Relaxed structures: YGa3

Biaxial strain was applied to YGa3 in the (001) plane. Positive strain is tensile. The atoms and the rest of the lattice relaxed, so that the only stress is the imposed one.

YGa3 (Pm-3m), -1% biaxial strain in the (001) plane, relaxed in r2SCAN (VASP):
{"group": "P4/mmm", "cell": {"a": 4.202, "c": 4.262}, "sites": [["Ga", "1c", 0.5, 0.5, 0], ["Ga", "2e", 0, 0.5, 0.5], ["Y", "1a", 0, 0, 0]]}

YGa3 (Pm-3m), -1% biaxial strain in the (001) plane, relaxed in PBEsol (VASP):
{"group": "P4/mmm", "cell": {"a": 4.164, "c": 4.228}, "sites": [["Ga", "1c", 0.5, 0.5, 0], ["Ga", "2e", 0, 0.5, 0.5], ["Y", "1a", 0, 0, 0]]}

YGa3 (Pm-3m), -1% biaxial strain in the (001) plane, relaxed in LDA (GPAW):
{"group": "P4/mmm", "cell": {"a": 4.119, "c": 4.184}, "sites": [["Ga", "1c", 0.5, 0.5, 0], ["Ga", "2e", 0, 0.5, 0.5], ["Y", "1a", 0, 0, 0]]}

YGa3 (Pm-3m), -2% biaxial strain in the (001) plane, relaxed in r2SCAN (VASP):
{"group": "P4/mmm", "cell": {"a": 4.16, "c": 4.285}, "sites": [["Ga", "1c", 0.5, 0.5, 0], ["Ga", "2e", 0, 0.5, 0.5], ["Y", "1a", 0, 0, 0]]}

YGa3 (Pm-3m), -2% biaxial strain in the (001) plane, relaxed in PBEsol (VASP):
{"group": "P4/mmm", "cell": {"a": 4.122, "c": 4.253}, "sites": [["Ga", "1c", 0.5, 0.5, 0], ["Ga", "2e", 0, 0.5, 0.5], ["Y", "1a", 0, 0, 0]]}

YGa3 (Pm-3m), -2% biaxial strain in the (001) plane, relaxed in LDA (GPAW):
{"group": "P4/mmm", "cell": {"a": 4.077, "c": 4.209}, "sites": [["Ga", "1c", 0.5, 0.5, 0], ["Ga", "2e", 0, 0.5, 0.5], ["Y", "1a", 0, 0, 0]]}

YGa3 (Pm-3m), -3% biaxial strain in the (001) plane, relaxed in r2SCAN (VASP):
{"group": "P4/mmm", "cell": {"a": 4.118, "c": 4.314}, "sites": [["Ga", "1c", 0.5, 0.5, 0], ["Ga", "2e", 0, 0.5, 0.5], ["Y", "1a", 0, 0, 0]]}

YGa3 (Pm-3m), -3% biaxial strain in the (001) plane, relaxed in PBEsol (VASP):
{"group": "P4/mmm", "cell": {"a": 4.08, "c": 4.281}, "sites": [["Ga", "1c", 0.5, 0.5, 0], ["Ga", "2e", 0, 0.5, 0.5], ["Y", "1a", 0, 0, 0]]}

YGa3 (Pm-3m), -3% biaxial strain in the (001) plane, relaxed in LDA (GPAW):
{"group": "P4/mmm", "cell": {"a": 4.036, "c": 4.238}, "sites": [["Ga", "1c", 0.5, 0.5, 0], ["Ga", "2e", 0, 0.5, 0.5], ["Y", "1a", 0, 0, 0]]}

YGa3 (Pm-3m), -3% biaxial strain in the (001) plane, other dimensions held, relaxed in r2SCAN (VASP):
{"group": "P4/mmm", "cell": {"a": 4.118, "c": 4.245}, "sites": [["Ga", "1c", 0.5, 0.5, 0], ["Ga", "2e", 0, 0.5, 0.5], ["Y", "1a", 0, 0, 0]]}

YGa3 (Pm-3m), -3% biaxial strain in the (001) plane, other dimensions held, relaxed in PBEsol (VASP):
{"group": "P4/mmm", "cell": {"a": 4.08, "c": 4.206}, "sites": [["Ga", "1c", 0.5, 0.5, 0], ["Ga", "2e", 0, 0.5, 0.5], ["Y", "1a", 0, 0, 0]]}

YGa3 (Pm-3m), -3% biaxial strain in the (001) plane, other dimensions held, relaxed in LDA (GPAW):
{"group": "P4/mmm", "cell": {"a": 4.036, "c": 4.161}, "sites": [["Ga", "1c", 0.5, 0.5, 0], ["Ga", "2e", 0, 0.5, 0.5], ["Y", "1a", 0, 0, 0]]}
